Crystal record: SrLuAuSTe2 (Cmcm)

This crystal was built from SrLaAuSTe2 (Cmcm) by replacing La by Lu.

Structure relaxed by r2SCAN in our DFT code. Also run on that structure: the hybrid HSE06 (our DFT code). Relaxed separately: PBEsol (our DFT code).

Computing times, on virtual CPUs of a shared AMD EPYC server
Method | k-points | One run
r2SCAN (our DFT code) | 6×6×3 | 1.9 min on 1 CPU
PBEsol (our DFT code) | 6×6×3 | 61 s on 1 CPU
MS2 (GPAW) | 6×6×3 | not given
HSE06 (our DFT code) | 4×4×1 | 64 s on 2 CPUs
PBE0 (VASP) | 4×4×1 | not given
One run is the wall time to compute the 12-atom cell from scratch, at fixed geometry with those k-points, plus any analysis of its bands, orbitals and charges, which differs between methods.

Spin-orbit coupling is left out of the properties listed below, though the crystal holds Te. The formation energy's elemental references include the S8 molecule.

Property | r2SCAN | HSE06 | PBEsol
Band gap (eV) | 1.12 | 1.50 | 0.61
Formation energy (eV/atom) | −1.437 | n/a | −1.259
Volume per atom (Å³) | 27.13 | n/a | 25.85
Bulk modulus (GPa) | n/a | n/a | 53
Harmonic-mean hole mass (m_e) | 0.29 | n/a | 0.23
Shear modulus (GPa) | n/a | n/a | 27

In r2SCAN the gap is nearly direct; the valence edge is mainly Te p and S p. PBE0 typically makes a semiconductor's gap 0.5 eV too wide. The hybrid PBE0 in the program VASP disagrees on the band gap, giving 2.11 eV. HLE17 in the program VASP has no result, as it failed a test of convergence.

At 0 K, r2SCAN finds a vibration that is very soft or unstable.

The crystal is orthorhombic (Cmcm). Its primitive cell in extended XYZ format, in Å:
12
Lattice="6.322 4.1358 0 -7.5545 -0.0377 0 0 0 10.4981" pbc="T T T"
S -6.508 0.277 2.625
S 5.275 3.821 7.874
Sr 2.55 3.001 2.625
Sr -3.783 1.097 7.874
Te 1.403 2.656 5.82
Te -2.636 1.442 4.678
Te -2.636 1.442 0.571
Te 1.403 2.656 9.927
Lu 0 0 0
Lu 0 0 5.249
Au -0.89 1.967 2.625
Au -0.343 2.131 7.874